Trigonal SrAg2C2O6 from first principles

This crystal was built from CaAg2C2O6 (P-3) by replacing Ca by Pb, then replacing Pb by Sr.

r2SCAN+rVV10: meta-GGA DFT (VASP), gave the structure
HSE06: hybrid DFT (VASP), at the r2SCAN+rVV10 geometry
rev-vdW-DF2: plane-wave DFT (VASP), relaxed for itself

Computing times, on virtual CPUs of a shared Intel Xeon server
Method | k-points | One run
r2SCAN+rVV10 (VASP) | 6×6×4 | 4.6 min on 4 CPUs
rev-vdW-DF2 (VASP) | 6×6×4 | 2.6 min on 1 CPU
r2SCAN (VASP) | 6×6×4 | 6.3 min on 2 CPUs
MGGAC (VASP) | 6×6×4 | 6.2 min on 2 CPUs
HSE06 (VASP) | 3×3×2 | 2.2 min on 6 CPUs
DD-r2SCANH (VASP) | 3×3×2 | 3.4 min on 6 CPUs
HSE06+BSE (VASP) | 6×6×4 | 15 min on 16 CPUs
One run is the wall time to compute the 11-atom cell from scratch, at fixed geometry with those k-points, plus any analysis of its bands, orbitals and charges, which differs between methods. One run of DD-r2SCANH (VASP) leaves out the run for its permittivity. The time of a method with +BSE in its name includes its semilocal bands and screening, but not the run whose gap it borrows.

A machine-learned potential finds that this structure, once disturbed, distorts and gains at least 24 meV per atom. The formation energy's elemental references include diamond-cubic C.

The crystal is trigonal (P-3). Its primitive cell in POSCAR format:
SrAg2C2O6
1.0
5.4602 0 0
-2.7301 4.7287 0
0 0 5.9155
C O Sr Ag
2 6 1 2
Direct
0.3333 0.6667 0.7566
0.6667 0.3333 0.2434
0.1168 0.4137 0.7568
0.8832 0.5863 0.2432
0.5863 0.7031 0.7568
0.4137 0.2969 0.2432
0.2969 0.8832 0.7568
0.7031 0.1168 0.2432
0 0 0
0.3333 0.6667 0.2867
0.6667 0.3333 0.7133

Property | Method and value
Band gap (eV) | r2SCAN+rVV10 gives 2.63, HSE06 gives 4.03, rev-vdW-DF2 gives 2.16
Formation energy (eV/atom) | r2SCAN+rVV10 gives −1.535, rev-vdW-DF2 gives −1.490
Volume per atom (Å³) | r2SCAN+rVV10 gives 13.89, rev-vdW-DF2 gives 14.38
Harmonic-mean electron mass (m_e) | r2SCAN+rVV10 gives 0.646, rev-vdW-DF2 gives 0.674

In r2SCAN+rVV10 the gap is indirect; the valence edge is mainly O p and Ag d; the conduction edge is mainly Ag s and O s. The hybrid DD-r2SCANH in the program VASP disagrees on the band gap, giving 5.55 eV. Excitons were added by the Bethe-Salpeter equation (HSE06+BSE, in VASP), on r2SCAN bands moved rigidly to the gap of HSE06. In tests, such excitons' binding energies lay 10 to 90% above those of published calculations. The ions are held still. In a polar crystal their screening weakens the real binding, at times severalfold if it is well under 1 eV. The equation's k-mesh and limited bands can put its refractive index 5% off, or 10% near the absorption edge. HSE06's gap is often 1 to 3 eV too narrow in a wide-gap crystal, and about 1 eV in a thin film, which puts the excitons too low by as much, and an index up to 15% too high. In HSE06+BSE, the lowest direct exciton's binding energy is 1.22 eV, the lowest bright exciton's energy is 3.50 eV and the mean refractive index at 589 nm is 1.82. The binding energy counts from the smallest direct gap, and that exciton is bright.